BiAsO4 (I-4)

BiAsO4 was derived from AlAsO4 (I-4) by replacing Al by Bi.

Method
The geometry is from PBEsol (VASP, 520 eV cutoff) under symmetry constraints. Single-point runs followed with the hybrid HSE06@PBE (GPAW). Values from the machine-learned potential MACE-MPA-0 follow a separate relaxation.

Computing times, on virtual CPUs of a shared server
Method | k-points | One run
PBEsol (VASP) | 7×7×7 | not given
TPSS (VASP) | 7×7×7 | not given
HSE06@PBE (GPAW) | 4×4×4 | 4.3 min on 4 CPUs
MACE-MPA-0 | n/a | under 1 s on 1 CPU
One run is the wall time to compute the 6-atom cell from scratch, at fixed geometry with those k-points, plus any analysis of its bands, orbitals and charges, which differs between methods.

A machine-learned potential finds that this structure, once disturbed, distorts and gains at least 102 meV per atom. Spin-orbit coupling is left out of the properties listed below, though the crystal holds Bi.

Structure
The crystal is tetragonal (I-4). Its primitive cell in extended XYZ format, in Å:
6
Lattice="-2.9277 -2.9277 -4.1437 2.9277 2.9277 -4.1437 2.9277 -2.9277 4.1437" pbc="T T T"
O 0.792 -1.745 1.116
O 4.111 -0.792 -1.116
O 2.136 -1.183 -3.027
O -1.183 -2.136 -5.26
Bi 0 0 0
As 2.928 0 -2.072

Properties
Property | PBEsol | HSE06@PBE | MACE-MPA-0
Band gap (eV) | 3.32 | 4.57 | n/a
Formation energy (eV/atom) | −1.198 | n/a | −1.322
Volume per atom (Å³) | 23.68 | n/a | 23.40
Harmonic-mean electron mass (m_e) | 1.317 | n/a | n/a
Highest TO phonon at Γ (cm⁻¹) | 814 | n/a | 790

In PBEsol the gap is nearly direct; the valence edge is mainly O p; the conduction edge is mainly Bi p and O p. Local-orbital vdW-DF-C09 in the program SIESTA has no result, as its cell changes shape by over a third as it relaxes. Local-orbital LDA in the program CP2K has no result, as its cell changes shape by over a third as it relaxes.

Experiment
A sample of this composition has been made, with a cell that fits I41/a (Sejkora et al., 1994).

Stability
At 0 K, PBEsol finds it unstable against strain.